Relaxed structures: LiBC5

The outermost plane of C on both faces of a (010) film of LiBC5 was replaced by Si or Ge. The film has 21 atoms in its cell. They relaxed, at the in-plane lattice that an earlier step gave it.

A (010) film of LiBC5, about 12 Å thick ({10-10} on the underlying hexagonal axes), relaxed in PBE (VASP):
21
Lattice="4.4245 0 0 0 3.848 0 0 0 23.274" pbc="T T F"
C 1.562 1.924 6.505
C 2.788 1.924 6.757
Li 2.228 0 7.754
B 0.725 1.924 7.79
C 3.658 1.924 7.836
C 1.515 1.924 9.115
C 2.953 1.924 9.107
C 3.73 1.924 10.331
C 0.744 1.924 10.359
Li 0.058 0 11.637
C 1.428 1.924 11.637
B 2.954 1.924 11.637
C 0.744 1.924 12.915
C 3.73 1.924 12.943
C 1.515 1.924 14.159
C 2.953 1.924 14.167
C 3.658 1.924 15.438
Li 2.228 0 15.52
B 0.725 1.924 15.484
C 2.788 1.924 16.516
C 1.562 1.924 16.769

A (010) film of LiBC5, about 12 Å thick ({10-10} on the underlying hexagonal axes), with Si for the outermost C, relaxed in PBE (VASP):
21
Lattice="4.4245 0 0 0 3.848 0 0 0 23.2652" pbc="T T F"
Si 1.365 1.924 5.624
C 2.62 1.924 6.789
B 0.809 1.924 7.756
C 3.625 1.924 7.796
Li 2.335 0 7.88
C 1.542 1.924 9.106
C 3.004 1.924 9.11
C 3.766 1.924 10.327
C 0.778 1.924 10.354
Li 0.104 0 11.633
C 1.464 1.924 11.633
B 2.99 1.924 11.633
C 0.778 1.924 12.911
C 3.766 1.924 12.938
C 1.542 1.924 14.159
C 3.004 1.924 14.156
Li 2.335 0 15.385
B 0.809 1.924 15.509
C 3.625 1.924 15.469
C 2.62 1.924 16.476
Si 1.365 1.924 17.641

A (010) film of LiBC5, about 12 Å thick ({10-10} on the underlying hexagonal axes), with Ge for the outermost C, relaxed in PBE (VASP):
21
Lattice="4.4245 0 0 0 3.848 0 0 0 23.2652" pbc="T T F"
Ge 1.355 1.924 5.477
C 2.591 1.924 6.79
B 0.817 1.924 7.755
C 3.621 1.924 7.786
Li 2.35 0 7.898
C 1.546 1.924 9.107
C 3.009 1.924 9.108
C 3.769 1.924 10.326
C 0.781 1.924 10.354
Li 0.109 0 11.633
C 1.467 1.924 11.633
B 2.993 1.924 11.633
C 0.781 1.924 12.911
C 3.769 1.924 12.94
C 1.546 1.924 14.158
C 3.009 1.924 14.158
Li 2.35 0 15.368
B 0.817 1.924 15.51
C 3.621 1.924 15.479
C 2.591 1.924 16.475
Ge 1.355 1.924 17.788
